Relaxed structures: Na2Zn2O3

One point defect at a time was put into Na2Zn2O3: O vacancy (6-fold site); O vacancy (3-fold site); Zn vacancy. The perfect cell has 28 atoms. Its lattice was held, and the atoms relaxed.

Na2Zn2O3 (P21/c), relaxed in r2SCAN (VASP):
{"group": "P2_1/c", "cell": {"a": 5.796, "b": 5.868, "c": 5.937, "beta": 118.2}, "sites": [["Na", "4e", 0.1347, 0.1579, 0.4006], ["O", "2a", 0, 0, 0], ["O", "4e", 0.3555, 0.5857, 0.2436], ["Zn", "4e", 0.3412, 0.6242, 0.5789]]}

Na2Zn2O3 (P21/c), relaxed in PBEsol (VASP):
{"group": "P2_1/c", "cell": {"a": 5.806, "b": 5.888, "c": 5.948, "beta": 118.16}, "sites": [["Na", "4e", 0.1408, 0.1559, 0.4044], ["O", "2a", 0, 0, 0], ["O", "4e", 0.3595, 0.5895, 0.2471], ["Zn", "4e", 0.3402, 0.6233, 0.5785]]}

A neutral O vacancy (6-fold site) in Na2Zn2O3 (P21/c), 28-atom cell, relaxed in r2SCAN (VASP):
27
Lattice="2.9891 0 5.2336 -5.7963 5.8675 -0.0022 -5.7963 -5.8675 -0.0022" pbc="T T T"
O -5.796 0 -0.002
O 0 0 0
Na -7.06 -3.906 0.094
Zn -4.017 0.737 0.256
Zn -9.867 0.746 0.504
Na -6.924 2.001 0.467
O -2.886 -0.677 1.192
O -4.583 -3.434 1.278
O -8.676 -0.652 1.383
O -4.113 2.26 1.45
Na -0.509 -0.76 2.101
Zn -3.22 -2.336 2.204
Na -5.679 -0.744 2.192
Zn -2.676 3.464 2.384
O -1.404 -2.934 2.616
Zn -5.928 -3.464 2.845
Na -2.925 0.744 3.038
Zn -5.384 2.336 3.025
Na -8.094 0.76 3.128
O -4.491 -2.26 3.779
O 0.072 0.652 3.846
O -5.718 0.677 4.037
O -4.021 3.434 3.951
Zn 1.264 -0.746 4.725
Na -1.68 -2.001 4.762
Zn -4.586 -0.737 4.973
Na -1.543 3.906 5.135

A neutral O vacancy (6-fold site) in Na2Zn2O3 (P21/c), 28-atom cell, relaxed in PBEsol (VASP):
27
Lattice="2.9959 0 5.2463 -5.8063 5.8884 -0.004 -5.8063 -5.8884 -0.004" pbc="T T T"
O -5.806 0 -0.004
O 0 0 0
Na -7.072 -3.903 0.116
Zn -4.031 0.74 0.27
Na -6.978 2.011 0.447
Zn -9.882 0.742 0.488
O -2.891 -0.688 1.185
O -4.569 -3.469 1.302
O -8.678 -0.658 1.368
O -4.114 2.267 1.458
Na -0.468 -0.777 2.118
Zn -3.221 -2.334 2.219
Na -5.732 -0.747 2.201
Zn -2.704 3.492 2.382
O -1.405 -2.944 2.621
Zn -5.913 -3.492 2.856
Na -2.885 0.747 3.038
Zn -5.396 2.334 3.019
Na -8.148 0.777 3.12
O -4.503 -2.267 3.78
O 0.061 0.658 3.871
O -4.047 3.469 3.936
O -5.725 0.688 4.053
Na -1.639 -2.011 4.791
Zn 1.266 -0.742 4.751
Zn -4.586 -0.74 4.968
Na -1.545 3.903 5.122

A neutral O vacancy (3-fold site) in Na2Zn2O3 (P21/c), 28-atom cell, relaxed in r2SCAN (VASP):
27
Lattice="2.9891 0 5.2336 -5.7963 5.8675 -0.0022 -5.7963 -5.8675 -0.0022" pbc="T T T"
O 0.005 0.079 0.162
Na -7.185 -3.87 0.335
Zn -4.078 0.701 0.365
Na -6.78 2.075 0.488
Zn -9.875 0.954 0.674
O -2.985 -0.701 1.278
O -4.369 2.378 1.319
O -8.651 -0.514 1.365
Zn -3.241 -2.505 2.033
Na -5.966 -0.902 2.143
Na -0.104 -0.965 2.219
Zn -3.098 3.639 2.235
O -7.118 -2.972 2.5
O -1.404 -2.902 2.595
Zn -5.352 -3.722 2.808
Na -2.458 0.833 3.014
Zn -5.453 2.216 3.073
Na -8.14 0.83 3.228
O -4.289 -2.33 3.853
O -4.164 3.491 3.935
O -5.928 0.584 4.01
O 0.088 0.587 3.956
Na -1.923 -1.962 4.597
Na -1.56 3.936 4.758
Zn -4.634 -0.662 4.855
Zn 1.269 -0.744 4.937
O -2.856 0.038 5.184

A neutral O vacancy (3-fold site) in Na2Zn2O3 (P21/c), 28-atom cell, relaxed in PBEsol (VASP):
27
Lattice="2.9959 0 5.2463 -5.8063 5.8884 -0.004 -5.8063 -5.8884 -0.004" pbc="T T T"
O 0.009 0.069 0.171
Na -7.194 -3.868 0.327
Zn -4.086 0.706 0.342
Na -6.821 2.076 0.476
Zn -9.89 0.944 0.677
O -3.02 -0.735 1.244
O -4.354 2.355 1.349
O -8.656 -0.526 1.356
Zn -3.247 -2.508 2.058
Na -5.971 -0.895 2.143
Na -0.097 -0.953 2.241
Zn -3.098 3.657 2.243
O -7.13 -2.984 2.508
O -1.404 -2.908 2.6
Zn -5.364 -3.734 2.809
Na -2.523 0.834 2.99
Zn -5.461 2.226 3.075
Na -8.167 0.828 3.236
O -4.304 -2.322 3.846
O -4.179 3.52 3.928
O -5.929 0.614 4.047
O 0.115 0.61 3.982
Na -1.872 -1.974 4.633
Na -1.556 3.924 4.775
Zn -4.636 -0.665 4.862
Zn 1.277 -0.748 4.956
O -2.858 0.04 5.177

A neutral Zn vacancy in Na2Zn2O3 (P21/c), 28-atom cell, spin-polarized, relaxed in r2SCAN (VASP):
27
Lattice="2.9891 0 5.2336 -5.7963 5.8675 -0.0022 -5.7963 -5.8675 -0.0022" pbc="T T T"
O -5.664 0.088 0.006
O -5.761 5.786 0.073
Na -7.276 1.622 0.349
Zn -9.814 0.641 0.438
Zn -3.927 0.684 0.37
Na -6.908 -3.881 0.57
O -4.458 -3.426 1.183
O -2.684 -0.537 1.35
O -4.115 2.326 1.363
O -8.654 -0.331 1.613
Na -6.336 -0.757 2.041
Zn -3.16 -2.235 2.092
Na -0.402 -0.799 2.157
Zn -3.071 3.775 2.257
O -7.117 2.952 2.352
O -7.149 -2.919 2.693
Zn -5.42 2.283 2.868
Zn -5.396 -3.611 3.016
Na -2.703 0.989 3.137
Na -8.344 1.103 3.309
O -3.876 -2.766 3.832
O 0.112 0.533 3.929
O -5.98 0.787 3.886
O -4.153 3.382 3.942
Na -1.907 -2.002 4.663
Zn 1.312 -0.789 4.805
Na -1.824 3.694 4.854

A neutral Zn vacancy in Na2Zn2O3 (P21/c), 28-atom cell, spin-polarized, relaxed in PBEsol (VASP):
27
Lattice="2.9959 0 5.2463 -5.8063 5.8884 -0.004 -5.8063 -5.8884 -0.004" pbc="T T T"
O -5.686 0.067 0.001
O -5.762 5.806 0.082
Na -7.257 1.65 0.335
Zn -9.809 0.636 0.421
Zn -3.973 0.693 0.374
Na -6.948 -3.878 0.546
O -4.472 -3.458 1.171
O -2.721 -0.551 1.33
O -4.125 2.329 1.399
O -8.695 -0.35 1.628
Zn -3.149 -2.268 2.065
Na -6.314 -0.758 2.07
Na -0.326 -0.796 2.192
O -7.119 2.994 2.309
Zn -3.087 3.779 2.276
O -7.167 -2.936 2.697
Zn -5.452 2.289 2.894
Zn -5.408 -3.62 3.002
Na -2.739 0.948 3.133
Na -8.341 1.102 3.312
O -3.882 -2.785 3.799
O -5.965 0.78 3.915
O -4.192 3.442 3.942
O 0.129 0.575 3.972
Na -1.914 -2.006 4.666
Zn 1.312 -0.772 4.848
Na -1.809 3.699 4.877
